Relaxed structures: RhCo2Ni3Al6

One point defect at a time was put into RhCo2Ni3Al6: Co vacancy; Ni vacancy (site 1 of 2). The perfect cell has 48 atoms. Its lattice was held, and the atoms relaxed.

RhCo2Ni3Al6 (P4/mmm), spin-polarized, relaxed in r2SCAN:
{"group": "P4/mmm", "cell": {"a": 2.9, "c": 17.026}, "sites": [["Al", "2g", 0, 0, 0.0898], ["Al", "2g", 0, 0, 0.2557], ["Al", "2g", 0, 0, 0.4163], ["Co", "2h", 0.5, 0.5, 0.3359], ["Ni", "1d", 0.5, 0.5, 0.5], ["Ni", "2h", 0.5, 0.5, 0.1713], ["Rh", "1c", 0.5, 0.5, 0]]}

RhCo2Ni3Al6 (P4/mmm), spin-polarized, relaxed in PBEsol:
{"group": "P4/mmm", "cell": {"a": 2.87, "c": 17.263}, "sites": [["Al", "2g", 0, 0, 0.0903], ["Al", "2g", 0, 0, 0.2565], ["Al", "2g", 0, 0, 0.4171], ["Co", "2h", 0.5, 0.5, 0.3374], ["Ni", "1d", 0.5, 0.5, 0.5], ["Ni", "2h", 0.5, 0.5, 0.1734], ["Rh", "1c", 0.5, 0.5, 0]]}

A neutral Co vacancy in RhCo2Ni3Al6 (P4/mmm), 48-atom cell, spin-polarized, relaxed in r2SCAN:
{"group": "I4mm", "cell": {"a": 5.801, "c": 34.053}, "sites": [["Al", "8c", 0.2456, 0.2456, 0.6217], ["Al", "8c", 0.2456, 0.2456, 0.5424], ["Al", "8c", 0.2493, 0.2493, 0.2048], ["Al", "8c", 0.2493, 0.2493, 0.9584], ["Al", "8c", 0.25, 0.25, 0.8779], ["Al", "8c", 0.25, 0.25, 0.7948], ["Co", "2a", 0, 0, 0.0822], ["Co", "2a", 0, 0, 0.4178], ["Co", "2a", 0, 0, 0.9179], ["Co", "4b", 0, 0.5, 0.0822], ["Co", "4b", 0, 0.5, 0.4183], ["Ni", "2a", 0, 0, 0.0006], ["Ni", "2a", 0, 0, 0.1638], ["Ni", "2a", 0, 0, 0.3358], ["Ni", "2a", 0, 0, 0.4984], ["Ni", "2a", 0, 0, 0.6659], ["Ni", "2a", 0, 0, 0.8357], ["Ni", "4b", 0, 0.5, 0.0012], ["Ni", "4b", 0, 0.5, 0.1633], ["Ni", "4b", 0, 0.5, 0.3356], ["Rh", "2a", 0, 0, 0.25], ["Rh", "2a", 0, 0, 0.7501], ["Rh", "4b", 0, 0.5, 0.2496]]}

A neutral Co vacancy in RhCo2Ni3Al6 (P4/mmm), 48-atom cell, spin-polarized, relaxed in PBEsol:
{"group": "I4mm", "cell": {"a": 5.74, "c": 34.527}, "sites": [["Al", "8c", 0.244, 0.244, 0.5423], ["Al", "8c", 0.2448, 0.2448, 0.6211], ["Al", "8c", 0.2485, 0.2485, 0.2046], ["Al", "8c", 0.249, 0.249, 0.9589], ["Al", "8c", 0.2499, 0.2499, 0.295], ["Al", "8c", 0.2499, 0.2499, 0.8783], ["Co", "2a", 0, 0, 0.0813], ["Co", "2a", 0, 0, 0.4185], ["Co", "2a", 0, 0, 0.9187], ["Co", "4b", 0, 0.5, 0.0815], ["Co", "4b", 0, 0.5, 0.4191], ["Ni", "2a", 0, 0, 0.001], ["Ni", "2a", 0, 0, 0.1623], ["Ni", "2a", 0, 0, 0.3369], ["Ni", "2a", 0, 0, 0.4982], ["Ni", "2a", 0, 0, 0.6655], ["Ni", "2a", 0, 0, 0.8363], ["Ni", "4b", 0, 0.5, 0.0011], ["Ni", "4b", 0, 0.5, 0.1623], ["Ni", "4b", 0, 0.5, 0.3366], ["Rh", "2a", 0, 0, 0.2499], ["Rh", "2a", 0, 0, 0.7498], ["Rh", "4b", 0, 0.5, 0.2495]]}

A neutral Ni vacancy (site 1 of 2) in RhCo2Ni3Al6 (P4/mmm), 48-atom cell, spin-polarized, relaxed in r2SCAN:
{"group": "I4mm", "cell": {"a": 5.801, "c": 34.053}, "sites": [["Al", "8c", 0.2432, 0.2432, 0.6229], ["Al", "8c", 0.2442, 0.2442, 0.7042], ["Al", "8c", 0.2483, 0.2483, 0.0422], ["Al", "8c", 0.2488, 0.2488, 0.2945], ["Al", "8c", 0.2499, 0.2499, 0.4583], ["Al", "8c", 0.25, 0.25, 0.8779], ["Co", "2a", 0, 0, 0.0833], ["Co", "2a", 0, 0, 0.4182], ["Co", "2a", 0, 0, 0.5799], ["Co", "2a", 0, 0, 0.918], ["Co", "4b", 0, 0.5, 0.083], ["Co", "4b", 0, 0.5, 0.418], ["Ni", "2a", 0, 0, 0], ["Ni", "2a", 0, 0, 0.1643], ["Ni", "2a", 0, 0, 0.3357], ["Ni", "2a", 0, 0, 0.5], ["Ni", "2a", 0, 0, 0.8362], ["Ni", "4b", 0, 0.5, 0.0004], ["Ni", "4b", 0, 0.5, 0.1643], ["Ni", "4b", 0, 0.5, 0.3353], ["Rh", "2a", 0, 0, 0.2489], ["Rh", "2a", 0, 0, 0.7513], ["Rh", "4b", 0, 0.5, 0.2492]]}

A neutral Ni vacancy (site 1 of 2) in RhCo2Ni3Al6 (P4/mmm), 48-atom cell, spin-polarized, relaxed in PBEsol:
{"group": "I4mm", "cell": {"a": 5.74, "c": 34.527}, "sites": [["Al", "8c", 0.2436, 0.2436, 0.6229], ["Al", "8c", 0.2444, 0.2444, 0.704], ["Al", "8c", 0.2481, 0.2481, 0.2946], ["Al", "8c", 0.2483, 0.2483, 0.042], ["Al", "8c", 0.2497, 0.2497, 0.3781], ["Al", "8c", 0.2498, 0.2498, 0.9586], ["Co", "2a", 0, 0, 0.0828], ["Co", "2a", 0, 0, 0.419], ["Co", "2a", 0, 0, 0.5798], ["Co", "2a", 0, 0, 0.9182], ["Co", "4b", 0, 0.5, 0.0826], ["Co", "4b", 0, 0.5, 0.4186], ["Ni", "2a", 0, 0, 0.0001], ["Ni", "2a", 0, 0, 0.1632], ["Ni", "2a", 0, 0, 0.3367], ["Ni", "2a", 0, 0, 0.5001], ["Ni", "2a", 0, 0, 0.8363], ["Ni", "4b", 0, 0.5, 0.0004], ["Ni", "4b", 0, 0.5, 0.1635], ["Ni", "4b", 0, 0.5, 0.3361], ["Rh", "2a", 0, 0, 0.2484], ["Rh", "2a", 0, 0, 0.7513], ["Rh", "4b", 0, 0.5, 0.2489]]}
